Relaxed structures: LaCu2In

A uniaxial stress strained LaCu2In along [111]. Positive strain is tensile. The atoms and the rest of the lattice relaxed, so that the only stress is the imposed one.

LaCu2In (Fm-3m), relaxed in PBEsol (our DFT code):
{"group": "Fm-3m", "cell": {"a": 6.775}, "sites": [["Cu", "8c", 0.25, 0.25, 0.25], ["In", "4a", 0, 0, 0], ["La", "4b", 0, 0, 0.5]]}

LaCu2In (Fm-3m), relaxed in LDA (VASP):
{"group": "Fm-3m", "cell": {"a": 6.705}, "sites": [["Cu", "8c", 0.25, 0.25, 0.25], ["In", "4a", 0, 0, 0], ["La", "4b", 0, 0, 0.5]]}

LaCu2In (Fm-3m), relaxed in WC (SIESTA):
{"group": "Fm-3m", "cell": {"a": 6.758}, "sites": [["Cu", "8c", 0.25, 0.25, 0.25], ["In", "4a", 0, 0, 0], ["La", "4b", 0, 0, 0.5]]}

LaCu2In (Fm-3m), -1.5% uniaxial strain along [111], relaxed in PBEsol (our DFT code):
{"group": "R-3m", "cell": {"a": 4.817, "c": 11.558}, "sites": [["Cu", "6c", 0, 0, 0.2468], ["In", "3a", 0, 0, 0], ["La", "3b", 0, 0, 0.5]]}

LaCu2In (Fm-3m), -1.5% uniaxial strain along [111], relaxed in WC (SIESTA):
{"group": "R-3m", "cell": {"a": 4.801, "c": 11.529}, "sites": [["Cu", "6c", 0, 0, 0.2476], ["In", "3a", 0, 0, 0], ["La", "3b", 0, 0, 0.5]]}

LaCu2In (Fm-3m), -3% uniaxial strain along [111], relaxed in PBEsol (our DFT code):
{"group": "R-3m", "cell": {"a": 4.843, "c": 11.382}, "sites": [["Cu", "6c", 0, 0, 0.2444], ["In", "3a", 0, 0, 0], ["La", "3b", 0, 0, 0.5]]}

LaCu2In (Fm-3m), -3% uniaxial strain along [111], relaxed in WC (SIESTA):
{"group": "R-3m", "cell": {"a": 4.824, "c": 11.354}, "sites": [["Cu", "6c", 0, 0, 0.2459], ["In", "3a", 0, 0, 0], ["La", "3b", 0, 0, 0.5]]}

LaCu2In (Fm-3m), -4.5% uniaxial strain along [111], relaxed in PBEsol (our DFT code):
{"group": "R-3m", "cell": {"a": 4.868, "c": 11.206}, "sites": [["Cu", "6c", 0, 0, 0.2429], ["In", "3a", 0, 0, 0], ["La", "3b", 0, 0, 0.5]]}

LaCu2In (Fm-3m), -4.5% uniaxial strain along [111], relaxed in LDA (VASP):
{"group": "R-3m", "cell": {"a": 4.819, "c": 11.09}, "sites": [["Cu", "6c", 0, 0, 0.2431], ["In", "3a", 0, 0, 0], ["La", "3b", 0, 0, 0.5]]}

LaCu2In (Fm-3m), -4.5% uniaxial strain along [111], relaxed in r2SCAN (our DFT code):
{"group": "R-3m", "cell": {"a": 4.926, "c": 11.336}, "sites": [["Cu", "6c", 0, 0, 0.2417], ["In", "3a", 0, 0, 0], ["La", "3b", 0, 0, 0.5]]}

LaCu2In (Fm-3m), -4.5% uniaxial strain along [111], relaxed in WC (SIESTA):
{"group": "R-3m", "cell": {"a": 4.846, "c": 11.178}, "sites": [["Cu", "6c", 0, 0, 0.2446], ["In", "3a", 0, 0, 0], ["La", "3b", 0, 0, 0.5]]}

LaCu2In (Fm-3m), -4.5% uniaxial strain along [111], other dimensions held, relaxed in PBEsol (our DFT code):
{"group": "R-3m", "cell": {"a": 4.791, "c": 11.206}, "sites": [["Cu", "6c", 0, 0, 0.2448], ["In", "3a", 0, 0, 0], ["La", "3b", 0, 0, 0.5]]}

LaCu2In (Fm-3m), -4.5% uniaxial strain along [111], other dimensions held, relaxed in WC (SIESTA):
{"group": "R-3m", "cell": {"a": 4.778, "c": 11.178}, "sites": [["Cu", "6c", 0, 0, 0.2459], ["In", "3a", 0, 0, 0], ["La", "3b", 0, 0, 0.5]]}
